SnWS5 (I4mm)

SnWS5 was built from SnWO5 (I4mm; itself made from Ta2O5 by substitution) by replacing O by S.

Structure relaxed by PBE in the program VASP. Relaxed separately: the machine-learned potential PET-MAD-S 1.6.

Computing times, on virtual CPUs of a shared server
Method | k-points | One run
PBE (VASP) | 8×8×8 | 3 min on 4 CPUs
TPSS (VASP) | 8×8×8 | 6.6 min on 4 CPUs
PET-MAD-S 1.6 | n/a | under 1 s on 1 CPU
One run is the wall time to compute the 7-atom cell from scratch, at fixed geometry with those k-points, plus any analysis of its bands, orbitals and charges, which differs between methods.

An atom moved by 2.0 Å as the cell relaxed, so its bonds may not be those that it was built with. The cell's proportions changed by 24% as it relaxed. A machine-learned potential finds that this structure, once disturbed, distorts and gains at least 218 meV per atom. The density of states is a broadened average over interpolated bands, and can be 20% or more from the value at the Fermi level itself. The formation energy's elemental references include the S8 molecule.

The crystal is tetragonal (I4mm). Its primitive cell in JSON:
{"lattice_angstrom": [[-3.012, 3.012, 6.5387], [3.012, -3.012, 6.5387], [3.012, 3.012, -6.5387]], "species": ["S", "S", "S", "S", "S", "Sn", "W"], "fractional": [[0.9527, 0.9527, 0.0], [0.469, 0.9812, 0.0], [0.9812, 0.469, 0.0], [0.9812, 0.9812, 0.5122], [0.469, 0.469, 0.4878], [0.3576, 0.3576, 0.0], [0.7894, 0.7894, 0.0]]}

At 0 K, local-orbital PBE in the program SIESTA finds it unstable, with imaginary vibration at the zone centre (down to 31i cm⁻¹).

Formation energy (eV/atom): PBE gives −0.069
Volume per atom (Å³): PBE gives 33.90, PET-MAD-S 1.6 gives 30.60
Density of states at E_F (states/eV per atom): PBE gives 0.45
Highest phonon at Γ (cm⁻¹): PET-MAD-S 1.6 gives 539

It has no band gap in PBE, and the states at the Fermi level are mainly S p.